Relaxed structures from a DFT study of Zr on Ge's site in GeSe2 (I-42d)

They can include metastable forms and reference structures, such as a clean host or a free molecule. Learned potentials proposed many of the starting structures, and made any amorphous part.

A periodic cell (Ge15Se32Zr, charge +1, net moment 1 μB), relaxed in HSE06:
48
Lattice="-11.5864 0 0 0 -11.5864 0 -5.7932 -5.7932 9.6418" pbc="T T T"
Ge -0.093 -5.793 0.049
Ge -5.717 -11.599 0.091
Ge -5.81 -5.84 0.156
Se -0.906 -0.722 0.89
Se -10.73 -10.723 1.062
Se -10.234 -4.283 1.174
Se -7.175 -1.461 1.242
Se -4.341 -10.155 1.333
Se -7.25 -7.297 1.341
Se -1.533 -7.236 1.27
Se -4.34 -4.374 1.302
Ge -11.527 -2.616 2.24
Ge -11.774 -8.862 2.345
Ge -5.845 -8.795 2.527
Ge -5.772 -2.903 2.466
Se -10.071 -7.597 3.304
Se -13.101 -3.996 3.383
Se -10.042 -12.94 3.545
Se -7.251 -4.309 3.635
Se -7.19 -10.328 3.694
Se -13.137 -10.239 3.668
Se -4.405 -7.351 3.734
Se -4.491 -12.969 3.774
Ge -14.47 -14.287 4.826
Ge -8.723 -8.899 4.835
Ge -8.756 -2.895 4.782
Ge -14.467 -8.731 4.898
Se -12.792 -7.282 5.759
Se -10.251 -4.418 5.767
Se -4.086 -4.589 5.954
Se -7.389 -13.07 6.075
Se -10.264 -10.247 6.061
Se -4.3 -10.164 6.146
Se -13.039 -13.067 6.207
Se -7.107 -6.885 6.363
Ge -14.09 -5.956 7.176
Ge -8.829 -11.639 7.296
Ge -8.804 -5.511 7.282
Ge -14.481 -11.59 7.386
Zr -5.683 -5.531 7.985
Se -7.314 -10.193 8.428
Se -15.478 -7.335 8.437
Se -12.902 -15.972 8.456
Se -10.032 -7.14 8.477
Se -7.642 -15.574 8.619
Se -10.189 -13.073 8.578
Se -15.969 -13.023 8.553
Se -13.042 -10.186 8.607

A periodic cell (Ge15Se32Zr, charge +2), relaxed in DD-RSH-CAM:
48
Lattice="-11.5864 0 0 0 -11.5864 0 -5.7932 -5.7932 9.6418" pbc="T T T"
Ge -5.771 -11.576 0.147
Ge -11.598 -5.8 0.06
Ge -5.795 -5.796 0.168
Se -0.917 -0.769 0.83
Se -10.728 -10.795 0.865
Se -1.423 -7.3 1.249
Se -10.209 -4.289 1.24
Se -7.211 -7.276 1.349
Se -4.37 -4.327 1.345
Se -7.213 -1.409 1.341
Se -4.343 -10.163 1.366
Ge -11.547 -2.621 2.243
Ge -11.67 -8.94 2.284
Ge -5.753 -8.695 2.539
Ge -5.819 -2.886 2.522
Se -10.016 -7.575 3.339
Se -13.142 -4.005 3.361
Se -10.1 -12.9 3.553
Se -13.03 -10.26 3.659
Se -4.277 -7.293 3.723
Se -7.283 -4.29 3.713
Se -4.512 -12.962 3.818
Se -7.044 -10.197 3.862
Ge -8.823 -14.443 4.792
Ge -14.473 -14.278 4.815
Ge -8.708 -8.893 4.808
Ge -14.374 -8.732 4.863
Se -10.387 -4.351 5.736
Se -12.777 -7.24 5.783
Se -7.423 -13.036 6.064
Se -4.209 -10.182 6.088
Se -7.441 -7.013 6.092
Se -4.129 -4.576 6.08
Se -13.018 -13.136 6.22
Se -10.165 -10.054 6.199
Ge -14.129 -5.987 7.22
Ge -9.009 -5.559 7.205
Ge -14.421 -11.595 7.368
Ge -8.768 -11.591 7.35
Zr -5.791 -5.789 7.822
Se -7.629 -15.707 8.425
Se -15.513 -7.435 8.419
Se -12.998 -15.985 8.533
Se -15.918 -13.012 8.53
Se -7.251 -10.179 8.496
Se -10.123 -7.154 8.526
Se -10.163 -13.016 8.585
Se -13.006 -10.166 8.581

A periodic cell (Ge15Se32Zr, charge +1, net moment 1 μB), relaxed in DD-RSH-CAM:
48
Lattice="-11.5864 0 0 0 -11.5864 0 -5.7932 -5.7932 9.6418" pbc="T T T"
Ge -0.098 -5.791 0.044
Ge -5.716 -11.598 0.091
Ge -5.809 -5.837 0.147
Se -0.903 -0.72 0.896
Se -10.742 -10.72 1.075
Se -10.245 -4.281 1.165
Se -7.167 -1.464 1.239
Se -4.346 -10.157 1.334
Se -7.234 -7.298 1.338
Se -1.529 -7.231 1.269
Se -4.347 -4.377 1.302
Ge -11.529 -2.615 2.238
Ge -11.784 -8.862 2.349
Ge -5.841 -8.795 2.529
Ge -5.775 -2.908 2.467
Se -10.073 -7.603 3.293
Se -13.103 -3.985 3.381
Se -10.043 -12.951 3.547
Se -7.257 -4.309 3.633
Se -7.183 -10.332 3.691
Se -13.146 -10.24 3.668
Se -4.404 -7.355 3.737
Se -4.505 -12.975 3.779
Ge -14.475 -14.283 4.821
Ge -8.725 -8.905 4.81
Ge -8.758 -2.901 4.783
Ge -14.468 -8.733 4.9
Se -12.794 -7.293 5.765
Se -10.239 -4.427 5.772
Se -4.064 -4.592 5.941
Se -7.4 -13.063 6.066
Se -10.256 -10.241 6.051
Se -13.048 -13.067 6.203
Se -4.294 -10.165 6.151
Se -7.106 -6.898 6.399
Ge -14.08 -5.958 7.178
Ge -8.831 -11.635 7.291
Ge -8.799 -5.514 7.294
Ge -14.481 -11.592 7.389
Zr -5.671 -5.509 7.988
Se -7.319 -10.195 8.425
Se -15.467 -7.321 8.445
Se -12.898 -15.974 8.454
Se -10.028 -7.138 8.489
Se -7.647 -15.566 8.621
Se -10.196 -13.067 8.564
Se -15.967 -13.019 8.559
Se -13.044 -10.186 8.604

A periodic cell (Ge15Se32Zr), relaxed in DD-RSH-CAM:
48
Lattice="-11.5864 0 0 0 -11.5864 0 -5.7932 -5.7932 9.6418" pbc="T T T"
Ge -5.792 -11.579 0.017
Zr -11.588 -0.011 0.011
Se -4.377 -10.148 1.242
Se -10.063 -9.989 1.226
Se -7.206 -7.254 1.197
Se -1.401 -7.241 1.206
Se -10.198 -4.37 1.207
Se -4.377 -4.336 1.195
Se -1.542 -1.609 1.217
Se -7.208 -1.447 1.219
Ge -5.786 -8.676 2.431
Ge -11.526 -8.618 2.442
Ge -11.664 -2.984 2.43
Ge -5.794 -2.902 2.421
Se -10.198 -13.082 3.534
Se -12.972 -10.095 3.582
Se -4.308 -7.258 3.601
Se -7.263 -4.32 3.6
Se -4.371 -13.084 3.672
Se -7.211 -10.074 3.685
Se -10.135 -7.193 3.698
Se -13.068 -4.399 3.687
Ge -14.446 -8.697 4.789
Ge -8.72 -2.875 4.767
Ge -2.913 -2.931 4.846
Ge -8.684 -8.651 4.854
Se -13.063 -13.066 6.032
Se -7.306 -13.004 5.957
Se -4.285 -10.162 5.967
Se -10.117 -10.112 6.033
Se -12.989 -7.252 5.952
Se -10.168 -4.303 5.951
Se -7.293 -7.183 6.072
Se -4.296 -4.402 6.074
Ge -14.475 -11.594 7.216
Ge -8.706 -11.584 7.216
Ge -14.402 -5.848 7.208
Ge -8.755 -5.713 7.206
Se -13.014 -15.965 8.425
Se -7.357 -15.847 8.406
Se -15.937 -13.016 8.4
Se -10.13 -13.008 8.443
Se -13.044 -10.171 8.438
Se -7.237 -10.171 8.401
Se -15.764 -7.312 8.434
Se -10.139 -7.18 8.427
Ge -11.587 -11.586 9.637
Ge -5.798 -11.597 9.607

A periodic cell (Ge15Se32Zr, charge -1, net moment 1 μB), relaxed in DD-RSH-CAM:
48
Lattice="-11.5864 0 0 0 -11.5864 0 -5.7932 -5.7932 9.6418" pbc="T T T"
Ge -5.795 -11.568 0.044
Zr -11.773 -11.37 0.504
Se -9.778 -9.803 0.957
Se -4.384 -4.335 1.148
Se -1.548 -1.867 1.143
Se -7.246 -7.242 1.161
Se -10.155 -4.406 1.236
Se -7.219 -1.442 1.238
Se -4.408 -10.125 1.294
Se -1.294 -7.257 1.257
Ge -11.269 -8.654 2.316
Ge -5.823 -8.623 2.445
Ge -5.788 -2.913 2.401
Ge -11.674 -3.087 2.471
Se -12.611 -10.412 3.035
Se -10.236 -13.142 3.573
Se -4.369 -7.238 3.638
Se -7.251 -4.34 3.578
Se -4.335 -13.141 3.661
Se -7.243 -10.032 3.701
Se -10.181 -7.206 3.83
Se -13.037 -4.49 3.793
Ge -2.812 -8.781 4.653
Ge -8.707 -2.916 4.773
Ge -8.663 -8.619 4.934
Ge -14.494 -2.993 4.883
Se -7.292 -13.023 5.934
Se -4.327 -10.145 5.936
Se -13.078 -13.035 5.987
Se -10.117 -4.354 5.989
Se -10.104 -10.112 6.075
Se -13.123 -7.265 6.064
Se -7.237 -7.214 6.179
Se -4.33 -4.365 6.158
Ge -14.515 -11.566 7.153
Ge -8.697 -11.621 7.214
Ge -14.518 -5.877 7.349
Ge -8.689 -5.72 7.299
Se -12.963 -15.98 8.385
Se -15.93 -13.002 8.364
Se -13.047 -10.175 8.389
Se -7.221 -10.208 8.386
Se -7.384 -15.802 8.515
Se -10.123 -13.024 8.463
Se -10.11 -7.176 8.494
Se -15.99 -7.089 8.698
Ge -17.352 -11.602 9.615
Ge -11.611 -11.588 9.613

A periodic cell (Ge15Se32Zr, charge -2), relaxed in DD-RSH-CAM:
48
Lattice="-11.5864 0 0 0 -11.5864 0 -5.7932 -5.7932 9.6418" pbc="T T T"
Ge -5.813 -5.895 0.051
Se -10.211 -10.118 0.936
Se -10.229 -4.362 1.047
Se -1.557 -1.597 1.141
Se -1.415 -7.203 1.205
Se -4.344 -4.409 1.176
Se -7.108 -1.501 1.185
Se -4.434 -10.169 1.278
Se -7.257 -7.283 1.292
Ge -11.493 -8.704 2.288
Ge -11.647 -2.956 2.302
Ge -5.713 -2.944 2.413
Ge -5.932 -8.82 2.536
Se -10.127 -13.106 3.393
Se -13.014 -10.142 3.438
Se -7.231 -4.352 3.53
Se -10.155 -7.377 3.624
Se -4.364 -7.355 3.567
Se -4.323 -13.136 3.712
Se -12.961 -4.379 3.663
Se -7.347 -10.125 3.793
Ge -14.401 -8.726 4.706
Ge -8.725 -2.923 4.682
Ge -14.412 -2.963 4.875
Ge -8.743 -8.619 5.263
Se -10.297 -10.494 5.828
Se -12.927 -7.251 5.806
Se -10.067 -4.475 5.81
Se -7.36 -13.133 5.997
Se -13.004 -13.041 6.026
Se -4.233 -10.156 5.953
Se -4.231 -4.454 6.071
Se -6.647 -6.646 6.736
Ge -8.852 -11.702 7.167
Ge -14.453 -11.599 7.214
Ge -14.309 -5.923 7.185
Ge -8.578 -5.512 7.34
Se -15.957 -13.037 8.328
Se -7.315 -10.237 8.252
Se -10.065 -7.15 8.262
Se -12.916 -16.009 8.36
Se -13.045 -10.223 8.512
Se -10.126 -13.129 8.57
Se -15.462 -7.363 8.59
Se -7.669 -15.598 8.871
Zr -5.961 -5.917 9.203
Ge -5.86 -11.617 9.509
Ge -11.499 -5.84 9.599

A periodic cell (Ge15Se32Zr, charge -3, net moment 1 μB), relaxed in DD-RSH-CAM:
48
Lattice="-11.5864 0 0 0 -11.5864 0 -5.7932 -5.7932 9.6418" pbc="T T T"
Ge -5.79 -11.552 0.052
Ge -5.807 -5.757 0.085
Se -10.222 -10.061 0.911
Se -1.423 -1.477 0.923
Se -1.412 -7.175 1.074
Se -10.219 -4.415 1.068
Se -4.441 -10.067 1.279
Se -7.26 -7.201 1.272
Se -4.345 -4.331 1.273
Se -7.126 -1.43 1.325
Ge -11.529 -8.661 2.212
Ge -11.703 -2.911 2.199
Ge -5.907 -8.691 2.52
Ge -5.661 -2.817 2.547
Se -10.122 -13.097 3.302
Se -13.043 -10.06 3.395
Se -4.332 -7.249 3.549
Se -10.218 -7.323 3.598
Se -7.213 -4.271 3.605
Se -12.992 -4.186 3.642
Se -4.24 -13.03 3.75
Se -7.29 -10.048 3.788
Ge -14.385 -8.633 4.702
Ge -8.808 -2.896 4.678
Ge -8.786 -8.61 5.136
Ge -14.401 -14.469 5.208
Se -12.984 -7.112 5.82
Se -10.23 -4.412 5.778
Se -12.843 -12.651 5.875
Se -10.335 -10.384 5.878
Se -7.428 -13.078 5.966
Se -4.204 -10.017 5.984
Se -7.033 -6.835 6.494
Se -4.652 -4.803 6.566
Ge -8.866 -11.641 7.172
Ge -14.329 -11.447 7.178
Ge -8.764 -5.504 7.291
Ge -14.444 -6.04 7.362
Se -15.871 -12.953 8.194
Se -7.295 -10.196 8.222
Se -13.019 -16.013 8.397
Se -10.168 -7.09 8.37
Se -10.149 -13.027 8.597
Se -13.054 -10.067 8.616
Se -7.727 -15.597 8.719
Se -15.459 -7.551 8.799
Zr -5.81 -5.794 8.868
Ge -5.801 -11.594 9.43

A periodic cell (Ge15Se32Zr, charge -1, net moment 1 μB), relaxed in HSE06:
48
Lattice="-11.5864 0 0 0 -11.5864 0 -5.7932 -5.7932 9.6418" pbc="T T T"
Ge -5.779 -11.559 0.025
Ge -5.793 -5.809 0.035
Se -10.278 -10.204 0.948
Se -10.192 -4.319 1.135
Se -1.583 -1.58 1.13
Se -7.219 -7.254 1.244
Se -4.345 -4.332 1.189
Se -4.372 -10.143 1.275
Se -1.398 -7.184 1.26
Se -7.18 -1.419 1.262
Ge -11.503 -8.738 2.295
Ge -11.663 -2.907 2.333
Ge -5.762 -2.902 2.424
Ge -5.823 -8.726 2.47
Se -10.172 -13.039 3.451
Se -13.004 -10.123 3.514
Se -10.095 -7.338 3.564
Se -4.346 -7.293 3.629
Se -7.266 -4.304 3.573
Se -4.365 -13.092 3.715
Se -7.236 -10.12 3.699
Se -13.013 -4.334 3.658
Ge -8.757 -2.861 4.716
Ge -14.392 -8.693 4.766
Ge -14.464 -14.51 4.875
Ge -8.6 -8.614 4.992
Se -12.893 -7.225 5.848
Se -10.17 -4.363 5.836
Se -7.336 -13.037 5.951
Se -10.157 -10.177 5.987
Se -4.252 -10.133 5.975
Se -13.032 -13.04 6.051
Se -4.258 -4.453 6.057
Se -6.947 -6.808 6.593
Ge -14.467 -11.58 7.231
Ge -8.761 -11.615 7.194
Ge -14.304 -5.873 7.179
Ge -8.718 -5.481 7.329
Se -7.254 -10.202 8.345
Se -12.967 -15.941 8.401
Se -15.934 -13.013 8.402
Se -10.145 -7.09 8.363
Se -10.13 -13.032 8.499
Se -13.039 -10.175 8.48
Se -15.491 -7.334 8.543
Se -7.597 -15.57 8.715
Zr -6.016 -5.966 9.126
Ge -5.81 -11.59 9.597

A periodic cell (Ge15Se32Zr, charge -1, net moment 1 μB), relaxed in DD-RSH-CAM:
48
Lattice="-11.5864 0 0 0 -11.5864 0 -5.7932 -5.7932 9.6418" pbc="T T T"
Ge -5.78 -11.559 0.024
Ge -5.793 -5.814 0.027
Se -10.287 -10.202 0.95
Se -10.205 -4.322 1.147
Se -1.577 -1.589 1.127
Se -7.206 -7.256 1.246
Se -4.357 -4.334 1.185
Se -4.381 -10.143 1.28
Se -1.394 -7.178 1.254
Se -7.171 -1.427 1.256
Ge -11.503 -8.729 2.297
Ge -11.66 -2.898 2.343
Ge -5.759 -2.901 2.429
Ge -5.816 -8.721 2.484
Se -10.169 -13.03 3.459
Se -13.01 -10.123 3.497
Se -10.107 -7.33 3.571
Se -4.344 -7.283 3.646
Se -7.265 -4.309 3.569
Se -4.36 -13.084 3.71
Se -7.233 -10.118 3.703
Se -13.02 -4.329 3.655
Ge -8.759 -2.867 4.707
Ge -14.389 -8.697 4.759
Ge -14.464 -14.504 4.867
Ge -8.602 -8.609 4.987
Se -10.169 -4.38 5.817
Se -7.35 -13.039 5.947
Se -12.895 -7.239 5.851
Se -10.146 -10.172 5.995
Se -4.239 -10.133 5.976
Se -13.042 -13.046 6.062
Se -4.241 -4.449 6.06
Se -6.963 -6.817 6.604
Ge -14.466 -11.58 7.241
Ge -8.758 -11.613 7.199
Ge -14.296 -5.876 7.177
Ge -8.722 -5.477 7.327
Se -7.254 -10.196 8.348
Se -12.971 -15.942 8.405
Se -15.936 -13.014 8.403
Se -10.131 -7.087 8.376
Se -10.135 -13.037 8.486
Se -13.041 -10.172 8.488
Se -15.503 -7.337 8.516
Se -7.586 -15.569 8.696
Zr -6.012 -5.973 9.132
Ge -5.812 -11.589 9.593
